Relaxed structures: ZrTiO4

Films of ZrTiO4 with (100) faces were cut to different thicknesses. Each has the bulk's composition, and bare surfaces. Indices refer to the conventional cell of the ordered crystal (C2/m). On the tetragonal axes of the simpler crystal in which Ti and Zr aren't told apart, (100) is of the type {001}. The in-plane lattice was held at the bulk's, and all atoms relaxed.

ZrTiO4 (C2/m), relaxed in PBE (VASP):
{"group": "C2/m", "cell": {"a": 11.074, "b": 3.964, "c": 7.74, "beta": 110.39}, "sites": [["O", "4i", 0.0811, 0, 0.6782], ["O", "4i", 0.0819, 0, 0.1512], ["O", "4i", 0.1706, 0.5, 0.4664], ["O", "4i", 0.1769, 0.5, 0.9618], ["Ti", "4i", 0.1352, 0, 0.9461], ["Zr", "4i", 0.1229, 0, 0.4298]]}

The (100) surface of ZrTiO4 (C2/m), 5.2 Å film, relaxed in PBE (VASP):
12
Lattice="3.9639 0 0 0 7.7403 0 0 0 16.5074" pbc="T T F"
O 0 0.95 6.457
O 0 5.052 6.47
Zr 0 2.853 6.961
Ti 0 6.747 7.122
O 1.982 3.06 7.473
O 1.982 6.886 7.49
O 0 2.752 9.035
O 0 6.666 9.018
Ti 1.982 6.805 9.385
Zr 1.982 2.959 9.546
O 1.982 0.76 10.038
O 1.982 4.862 10.05

The (100) surface of ZrTiO4 (C2/m), 10.4 Å film, relaxed in PBE (VASP):
24
Lattice="3.9639 0 0 0 7.7403 0 0 0 21.6976" pbc="T T F"
O 0 0.899 6.489
O 0 5.127 6.525
Zr 0 2.862 6.895
Ti 0 6.792 7.215
O 1.982 3.047 7.327
O 1.982 6.865 7.638
O 0 2.811 8.946
O 0 6.76 9.171
Zr 1.982 2.94 9.524
Ti 1.982 6.76 9.529
O 1.982 4.909 10.01
O 1.982 0.915 10.06
O 1.982 2.968 11.638
O 1.982 6.714 11.688
Zr 1.982 0.943 12.174
Ti 1.982 4.863 12.168
O 0 4.863 12.526
O 0 1.072 12.751
O 1.982 4.758 14.059
O 1.982 0.836 14.371
Ti 0 4.831 14.483
Zr 0 1.021 14.803
O 0 2.983 15.208
O 0 6.496 15.173

The (100) surface of ZrTiO4 (C2/m), 15.6 Å film, relaxed in PBE (VASP):
36
Lattice="3.9639 0 0 0 7.7403 0 0 0 26.8877" pbc="T T F"
O 0 0.9 6.498
O 0 5.12 6.515
Zr 0 2.87 6.901
Ti 0 6.79 7.207
O 1.982 3.053 7.335
O 1.982 6.848 7.629
O 0 2.85 8.953
O 0 6.758 9.161
Zr 1.982 2.969 9.531
Ti 1.982 6.763 9.516
O 1.982 0.925 10.017
O 1.982 4.929 10.035
O 1.982 3.016 11.654
O 1.982 6.687 11.711
Zr 1.982 0.956 12.126
Ti 1.982 4.881 12.24
O 0 1.051 12.62
O 0 4.837 12.683
O 1.982 4.857 14.205
O 1.982 0.903 14.268
Ti 0 4.813 14.648
Zr 0 0.998 14.762
O 0 3.008 15.177
O 0 6.678 15.233
O 0 1.029 16.871
O 0 4.766 16.853
Ti 0 2.931 17.372
Zr 0 6.725 17.357
O 1.982 2.936 17.727
O 1.982 6.845 17.935
O 0 2.846 19.259
O 0 6.642 19.553
Ti 1.982 2.904 19.681
Zr 1.982 6.824 19.986
O 1.982 1.054 20.39
O 1.982 4.574 20.372
